Relaxed structures: LiF

In LiF, every F atom was replaced by Cl or Br. Each began in the structure of LiF, and the atoms and the lattice relaxed within its symmetry.

LiF (Fm-3m), relaxed in r2SCAN (GPAW):
{"group": "Fm-3m", "cell": {"a": 4.013}, "sites": [["F", "4b", 0, 0, 0.5], ["Li", "4a", 0, 0, 0]]}

LiF (Fm-3m), relaxed in PBE+SOC (SIESTA):
{"group": "Fm-3m", "cell": {"a": 4.092}, "sites": [["F", "4b", 0, 0, 0.5], ["Li", "4a", 0, 0, 0]]}

LiCl (Fm-3m), relaxed in r2SCAN (GPAW):
{"group": "Fm-3m", "cell": {"a": 5.131}, "sites": [["Cl", "4b", 0, 0, 0.5], ["Li", "4a", 0, 0, 0]]}

LiBr (Fm-3m), relaxed in r2SCAN (GPAW):
{"group": "Fm-3m", "cell": {"a": 5.496}, "sites": [["Br", "4b", 0, 0, 0.5], ["Li", "4a", 0, 0, 0]]}

LiBr (Fm-3m), relaxed in PBE+SOC (SIESTA):
{"group": "Fm-3m", "cell": {"a": 5.541}, "sites": [["Br", "4b", 0, 0, 0.5], ["Li", "4a", 0, 0, 0]]}
